Relaxed structures: LuAu2In

In LuAu2In, every Au atom was replaced by Cu or Ag. Each began in the structure of LuAu2In, and the atoms and the lattice relaxed within its symmetry.

LuAg2In (Fm-3m), relaxed in PBE (VASP):
{"group": "Fm-3m", "cell": {"a": 6.937}, "sites": [["Ag", "8c", 0.25, 0.25, 0.25], ["In", "4a", 0, 0, 0], ["Lu", "4b", 0, 0, 0.5]]}

LuCu2In (Fm-3m), held on the lattice of LuAu2In, relaxed in PBE (VASP):
{"group": "Fm-3m", "cell": {"a": 6.934}, "sites": [["Cu", "8c", 0.25, 0.25, 0.25], ["In", "4a", 0, 0, 0], ["Lu", "4b", 0, 0, 0.5]]}
